Fe9Pt2Co (P4/mmm)

Fe9Pt2Co was modelled from Fe9Pt2Pd (P4/mmm; itself made from Fe3Pt by substitution) by replacing Pd by Co.

Method
VASP relaxed the cell in PBE, with PBE PAW potentials (Fe, Co, Pt), a 450 eV cutoff, Gaussian smearing of 0.1 eV. That geometry also served for r2SCAN (VASP). A copy was also relaxed with the machine-learned potential PET-OMat-S.

Computing times, on virtual CPUs of a shared server
Method | k-points | One run
PBE (VASP) | 8×8×3 | 3.1 min on 4 CPUs
r2SCAN (VASP) | 8×8×3 | 4.2 min on 12 CPUs
PET-OMat-S | n/a | under 1 s on 1 CPU
One run is the wall time to compute the 12-atom cell from scratch, at fixed geometry with those k-points, plus any analysis of its bands, orbitals and charges, which differs between methods.

The cell's proportions changed by 37% as it relaxed. Bulk Fe9Pt2Co was computed with parallel spins. At its relaxed geometry under PBE, one antiparallel start ends about 350 meV per magnetic atom higher, and no other order was tried.

Structure
data_Fe9Pt2Co
_symmetry_space_group_name_H-M 'P4/mmm'
_symmetry_Int_Tables_number 123
_cell_length_a 4.074
_cell_length_b 4.074
_cell_length_c 9.094
_cell_angle_alpha 90
_cell_angle_beta 90
_cell_angle_gamma 90
loop_
_atom_site_label
_atom_site_fract_x
_atom_site_fract_y
_atom_site_fract_z
Fe1 0 0.5 0.5
Fe2 0.5 0.5 0.3276
Fe3 0 0.5 0.1536
Fe4 0.5 0.5 0
Co1 0 0 0
Pt1 0 0 0.3231

Properties
Method | Formation energy (eV/atom) | Spin moment per atom (μB) | Volume per atom (Å³) | Bulk modulus (GPa)
PBE | −0.062 | 2.25 | 12.58 | n/a
PET-OMat-S | −0.060 | n/a | 12.60 | 166
r2SCAN | n/a | 2.38 | n/a | n/a

It has no band gap in PBE, and the states at the Fermi level are mainly Fe d. The force field EAM disagrees on the bulk modulus, giving 220 GPa.

Stability
At 0 K, PET-OMat-S finds no imaginary vibration in a supercell of 48 atoms.